Orthorhombic NbMoWReSe8 from first principles

NbMoWReSe8 was modelled from TaMo2ReSe8 (Pmm2; itself made from MoSe2 by substitution) by replacing 50% of the Mo by W in an ordered pattern, then replacing Ta by Nb.

Method
r2SCAN+D3(BJ): meta-GGA DFT (our DFT code), gave the structure
HSE06+D3(BJ): hybrid DFT (our DFT code), relaxed for itself
rVV10: plane-wave DFT (VASP), relaxed for itself
HSEsol+SOC: hybrid DFT (our DFT code), at the r2SCAN+D3(BJ) geometry

Computing times, on virtual CPUs of a shared AMD EPYC server
Method | k-points | One run
r2SCAN+D3(BJ) (our DFT code) | 10×3×6 | 2.6 min on 1 CPU
r2SCAN+D3(BJ) (GPAW) | 10×3×6 | not given
rVV10 (VASP) | 10×3×6 | not given
OFR2 (VASP) | 10×3×6 | not given
SCAN (GPAW) | 10×3×6 | not given
HSEsol+SOC (our DFT code) | 10×3×6 | 9.3 min on 16 CPUs
HSE06+D3(BJ) (our DFT code) | 10×3×6 | 2 min on 8 CPUs
One run is the wall time to compute the 12-atom cell from scratch, at fixed geometry with those k-points, plus any analysis of its bands, orbitals and charges, which differs between methods.

HSE06+D3(BJ) (our DFT code): In tests on layered crystals, this functional made a layer's own lattice about 1% too small, and put the layers about 3% too close. HSE06+D3(BJ) tends to make a metal's bands too wide and its moments too large, so a GGA is often nearer to measurement. HSEsol+SOC tends to make a metal's bands too wide and its moments too large, so a GGA is often nearer to measurement. HSEsol is HSE06's screened hybrid on PBEsol in place of PBE. The density of states is a broadened average over interpolated bands, and can be 20% or more from the value at the Fermi level itself.

Structure
The crystal is orthorhombic (Pmm2). Its primitive cell in extended XYZ format, in Å:
12
Lattice="3.3618 0 0 0 12.6655 0 0 0 5.7838" pbc="T T T"
Se 1.681 7.978 3.884
Se 0 1.589 4.8
Se 1.681 4.688 3.884
Se 0 11.076 4.8
Se 0 8.016 0.943
Se 1.681 1.647 1.938
Se 0 4.649 0.943
Se 1.681 11.018 1.938
W 0 6.333 4.838
Mo 0 0 1.006
Nb 1.681 6.333 1.909
Re 1.681 0 3.819

Properties
Method | Formation energy (eV/atom) | Volume per atom (Å³) | Density of states within 0.4 eV of E_F (states/eV per atom)
r2SCAN+D3(BJ) | −0.641 | 20.52 | 0.40
HSE06+D3(BJ) | −0.652 | 18.75 | 0.27
rVV10 | −0.480 | 21.56 | 0.48
HSEsol+SOC | n/a | n/a | 0.28

It has no band gap in r2SCAN+D3(BJ). It has none in HSEsol+SOC or HSE06+D3(BJ) either. Local-orbital vdW-DF in the program SIESTA disagrees on the volume per atom, giving 23.45 Å³.